Relaxed structures: ZrTiSn2

Films of ZrTiSn2 with (100) faces were cut to different thicknesses. Each has the bulk's composition, and bare surfaces. Indices refer to the conventional cell of the ordered crystal (Pmn21). The in-plane lattice was held at the bulk's, and all atoms relaxed.

The (100) surface of ZrTiSn2 (Pmn21), 4.2 Å film, relaxed in PBEsol:
8
Lattice="7.1502 0 0 0 5.5637 0 0 0 15.1144" pbc="T T F"
Sn 5.59 2.295 6.116
Sn 2.017 0.576 6.236
Zr 2.93 3.421 6.844
Ti 6.723 4.836 7.113
Ti 0.427 2.054 8.001
Zr 4.22 0.639 8.27
Sn 5.134 3.358 8.878
Sn 1.56 5.077 8.998

The (100) surface of ZrTiSn2 (Pmn21), 6.3 Å film, relaxed in PBEsol:
12
Lattice="7.1502 0 0 0 5.5637 0 0 0 17.2288" pbc="T T F"
Sn 5.839 2.284 6.228
Sn 2.082 0.542 6.293
Zr 3.053 3.263 6.724
Ti 6.558 5.246 6.9
Zr 4.119 0.781 8.614
Ti 0.479 1.784 8.614
Sn 5.154 3.63 8.614
Sn 1.393 4.515 8.614
Ti 6.558 5.246 10.329
Zr 3.053 3.263 10.504
Sn 2.082 0.542 10.936
Sn 5.839 2.284 11

The (100) surface of ZrTiSn2 (Pmn21), 8.5 Å film, relaxed in PBEsol:
16
Lattice="7.1502 0 0 0 5.5637 0 0 0 19.3432" pbc="T T F"
Sn 1.995 0.529 6.286
Sn 5.778 2.311 6.291
Zr 2.969 3.295 6.764
Ti 6.519 5.143 6.879
Zr 4.054 0.81 8.447
Ti 0.478 1.901 8.429
Sn 5.055 3.717 8.718
Sn 1.317 4.55 8.716
Sn 2.096 0.935 10.625
Sn 5.834 1.768 10.628
Zr 3.097 3.591 10.896
Ti 6.672 4.683 10.914
Ti 0.631 2.361 12.465
Zr 4.181 0.513 12.579
Sn 5.155 3.311 13.057
Sn 1.373 5.093 13.052
